Relaxed structures: TaNbW2Si8

The Nb and W atoms of TaNbW2Si8 were arranged in different patterns on the sites that they share. All patterns used one cell of 24 atoms with 6 of these sites, and the atoms and the lattice relaxed.

TaNbW2Si8 (Cmm2), Cmm2 order with 50% unlike pairs, relaxed in PBEsol (GPAW):
{"group": "Cmm2", "cell": {"a": 4.579, "b": 7.981, "c": 9.143}, "sites": [["Nb", "2a", 0, 0, 0.0004], ["Si", "4e", 0, 0.1662, 0.2509], ["Si", "4e", 0, 0.1667, 0.7487], ["Si", "4e", 0, 0.3334, 0.0019], ["Si", "4e", 0, 0.3335, 0.4985], ["Ta", "2b", 0, 0.5, 0.7491], ["W", "2a", 0, 0, 0.4985], ["W", "2b", 0, 0.5, 0.2521]]}

TaNbW2Si8 (Cmmm), Cmmm order with 100% unlike pairs, relaxed in PBEsol (GPAW):
{"group": "Cmmm", "cell": {"a": 4.576, "b": 7.979, "c": 9.148}, "sites": [["Nb", "2b", 0, 0.5, 0], ["Si", "4i", 0, 0.1661, 0], ["Si", "4j", 0, 0.1666, 0.5], ["Si", "8n", 0, 0.3337, 0.2494], ["Ta", "2c", 0, 0.5, 0.5], ["W", "4k", 0, 0, 0.2508]]}

TaNbW2Si8 (Cmm2), Cmm2 order with 25% unlike pairs, relaxed in PBEsol (GPAW):
{"group": "Cmm2", "cell": {"a": 4.577, "b": 7.986, "c": 18.29}, "sites": [["Nb", "2a", 0, 0, 0.0014], ["Nb", "2b", 0, 0.5, 0.8742], ["Si", "4e", 0, 0.1658, 0.3758], ["Si", "4e", 0, 0.1667, 0.6246], ["Si", "4e", 0, 0.1668, 0.8745], ["Si", "4e", 0, 0.1671, 0.127], ["Si", "4e", 0, 0.3332, 0.0005], ["Si", "4e", 0, 0.3334, 0.7498], ["Si", "4e", 0, 0.3336, 0.252], ["Si", "4e", 0, 0.3339, 0.4994], ["Ta", "2b", 0, 0.5, 0.1274], ["Ta", "2b", 0, 0.5, 0.6239], ["W", "2a", 0, 0, 0.253], ["W", "2a", 0, 0, 0.4991], ["W", "2a", 0, 0, 0.7485], ["W", "2b", 0, 0.5, 0.376]]}
